Relaxed structures: Sn5C3Ge2

Shear strain was applied to Sn5C3Ge2 between [1-100] and [11-20]. The strain is the decrease of the right angle between them, in hundredths of a radian. Indices refer to the conventional cell of the ordered crystal (P3m1). Only the atoms relaxed in the strained cells.

Sn5C3Ge2 (P3m1), relaxed in PBEsol (VASP):
{"group": "P3m1", "cell": {"a": 3.803, "c": 16.288}, "sites": [["C", "1a", 0, 0, 0.0493], ["C", "1a", 0, 0, 0.4631], ["C", "1c", "2/3", "1/3", 0.6374], ["Ge", "1b", "1/3", "2/3", 0.2617], ["Ge", "1b", "1/3", "2/3", 0.849], ["Sn", "1a", 0, 0, 0.1847], ["Sn", "1a", 0, 0, 0.5981], ["Sn", "1b", "1/3", "2/3", 0.0109], ["Sn", "1b", "1/3", "2/3", 0.4239], ["Sn", "1c", "2/3", "1/3", 0.772]]}

Sn5C3Ge2 (P3m1), +1.12% shear strain between [1-100] and [11-20], relaxed in PBEsol (VASP):
10
Lattice="3.3045 1.9202 0 -3.2833 1.8833 0 0 0 16.2855" pbc="T T T"
Sn -1.088 1.895 0.178
C 0.021 3.798 0.802
Sn 0.021 3.8 3.007
Ge -1.087 1.906 4.262
Sn -1.087 1.905 6.903
C 0 0.005 7.541
Sn 0 0.002 9.741
C 1.109 1.905 10.381
Sn 1.109 1.907 12.572
Ge -1.087 1.883 13.826

Sn5C3Ge2 (P3m1), +2.25% shear strain between [1-100] and [11-20], relaxed in PBEsol (VASP):
10
Lattice="3.3153 1.9388 0 -3.2725 1.8647 0 0 0 16.2855" pbc="T T T"
Sn -1.078 1.889 0.178
C 0.041 3.792 0.802
Sn 0.042 3.798 3.007
Ge -1.077 1.91 4.262
Sn -1.076 1.907 6.904
C 0 0.008 7.541
Sn 0 0.004 9.741
C 1.119 1.908 10.381
Sn 1.121 1.912 12.572
Ge -1.075 1.864 13.826

Sn5C3Ge2 (P3m1), +3.38% shear strain between [1-100] and [11-20], relaxed in PBEsol (VASP):
10
Lattice="3.326 1.9574 0 -3.2618 1.8461 0 0 0 16.2855" pbc="T T T"
Sn -1.068 1.883 0.178
C 0.063 3.786 0.802
Sn 0.065 3.797 3.007
Ge -1.064 1.918 4.262
Sn -1.066 1.909 6.905
C 0.001 0.011 7.541
Sn -0.001 0.005 9.741
C 1.13 1.911 10.381
Sn 1.132 1.917 12.571
Ge -1.065 1.843 13.826
